Relaxed structures: InCu3O2

In InCu3O2, every In atom was replaced by Na, Ag or Tl. Each began in the structure of InCu3O2, and the atoms and the lattice relaxed within its symmetry.

NaCu3O2 (R-3m), held on the lattice of InCu3O2, relaxed in PBEsol (GPAW) (doubtful):
{"group": "R-3m", "cell": {"a": 5.703, "c": 9.815}, "sites": [["Cu", "9e", 0, 0.5, 0], ["Na", "3a", 0, 0, 0], ["O", "6c", 0, 0, 0.2489]]}
